Tetragonal Fe6CoPt2Ni3 from first principles

The starting structure is that of NiFe (P4/mmm), with 1/6 of the Ni replaced by Co and 1/3 of the Ni replaced by Pt in one ordered arrangement.

We optimised the atoms and lattice with plane-wave PBEsol in VASP, keeping the symmetry. We then ran r2SCAN (VASP) on the result. For comparison we relaxed it with the machine-learned potential PET-OMat-S.

Computing times, on virtual CPUs of a shared Intel Xeon server
Method | k-points | One run
PBEsol (VASP) | 12×12×2 | 3.5 min on 16 CPUs
r2SCAN (VASP) | 12×12×2 | 18 min on 8 CPUs
PET-OMat-S | n/a | under 1 s on 1 CPU
One run is the wall time to compute the 12-atom cell from scratch, at fixed geometry with those k-points, plus any analysis of its bands, orbitals and charges, which differs between methods.

The density of states is a broadened average over interpolated bands, and can be 20% or more from the value at the Fermi level itself. Bulk Fe6CoPt2Ni3 was computed with parallel spins. At its relaxed geometry under PBEsol, one antiparallel start ends within 15 meV per magnetic atom, so the true order is left open.

The crystal is tetragonal (P4mm). Its primitive cell in POSCAR format:
Fe6CoPt2Ni3
1.0
2.6091 0 0
0 2.6091 0
0 0 20.7584
Fe Co Ni Pt
6 1 3 2
Direct
0 0 0.0115
0 0 0.1631
0 0 0.323
0 0 0.4833
0 0 0.6675
0 0 0.8515
0.5 0.5 0.0873
0.5 0.5 0.2424
0.5 0.5 0.4026
0.5 0.5 0.9325
0.5 0.5 0.5754
0.5 0.5 0.7598

Formation energy (eV/atom): PBEsol gives −0.051, PET-OMat-S gives −0.081
Spin moment per atom (μB): PBEsol gives 1.71, r2SCAN gives 1.85
Volume per atom (Å³): PBEsol gives 11.78, PET-OMat-S gives 12.09
Bulk modulus (GPa): PET-OMat-S gives 177
Density of states within 0.4 eV of E_F (states/eV per atom): PBEsol gives 0.91, r2SCAN gives 0.66

It has no band gap in PBEsol. The force field EAM has no result, as it relaxes the crystal to another structure.

At 0 K, PET-OMat-S finds no imaginary vibration at the zone centre.